Computed properties of Mg4TiSnO8 (F-43m)

This crystal was derived from Mg2SnO4 (Fd-3m) by replacing 50% of the Sn by Si in an ordered pattern, then replacing Si by Ti.

How was it computed?
We optimised the atoms and lattice with plane-wave PBEsol in VASP, keeping the symmetry. We then ran the hybrid HSEsol (VASP) on the result. For comparison we relaxed it with the machine-learned potential MACE-MPA-0 and r2SCAN (VASP).

Computing times, on virtual CPUs of a shared server
Method | k-points | One run
PBEsol (VASP) | 6×6×6 | 1.7 min on 1 CPU
r2SCAN (VASP) | 6×6×6 | 2.5 min on 2 CPUs
HSEsol (VASP) | 3×3×3 | 5.9 min on 2 CPUs
MACE-MPA-0 | n/a | under 1 s on 1 CPU
One run is the wall time to compute the 14-atom cell from scratch, at fixed geometry with those k-points, plus any analysis of its bands, orbitals and charges, which differs between methods.

Where are the atoms?
The crystal is cubic, F-43m (No. 216), with a = 8.483 Å. Its sites are O 16e (0.124, 0.124, 0.124), 16e (0.134, 0.134, 0.634); Mg 16e (0.125, 0.125, 0.875); Ti 4c (1/4, 1/4, 1/4); Sn 4b (0, 0, 1/2). Mg has 6 O at 2.05 to 2.12 Å; Ti has 4 O at 1.85 Å; Sn has 4 O at 1.96 Å.

What is known of its stability?
At 0 K, PBEsol finds no imaginary vibration at the zone centre.

What does the calculation predict?
Property | Method and value
Band gap (eV) | PBEsol gives 2.96, HSEsol gives 4.66, r2SCAN gives 3.72
Formation energy (eV/atom) | PBEsol gives −2.672, MACE-MPA-0 gives −2.690, r2SCAN gives −2.867
Volume per atom (Å³) | PBEsol gives 10.90, MACE-MPA-0 gives 11.25, r2SCAN gives 10.87
Mean static permittivity | PBEsol gives 10.0
Bulk modulus (GPa) | PBEsol gives 156, MACE-MPA-0 gives 145
Harmonic-mean electron mass (m_e) | PBEsol gives 0.346, r2SCAN gives 0.379

In PBEsol the gap is direct; the valence edge is mainly O p; the conduction edge is mainly Sn s, O s and O p.